Relaxed structures: LaZn

In LaZn, a fraction x of the Zn atoms was replaced by Hg. Every composition used one cell of 4 atoms with 2 of these sites, and the atoms and the lattice relaxed.

LaZn (Pm-3m), relaxed in PBE (Quantum ESPRESSO):
{"group": "Pm-3m", "cell": {"a": 3.758}, "sites": [["La", "1a", 0, 0, 0], ["Zn", "1b", 0.5, 0.5, 0.5]]}

La2ZnHg (Fm-3m), relaxed in PBE (Quantum ESPRESSO):
{"group": "Fm-3m", "cell": {"a": 7.701}, "sites": [["Hg", "4b", 0, 0, 0.5], ["La", "8c", 0.25, 0.25, 0.25], ["Zn", "4a", 0, 0, 0]]}

LaHg (Pm-3m), relaxed in PBE (Quantum ESPRESSO):
{"group": "Pm-3m", "cell": {"a": 3.916}, "sites": [["Hg", "1b", 0.5, 0.5, 0.5], ["La", "1a", 0, 0, 0]]}
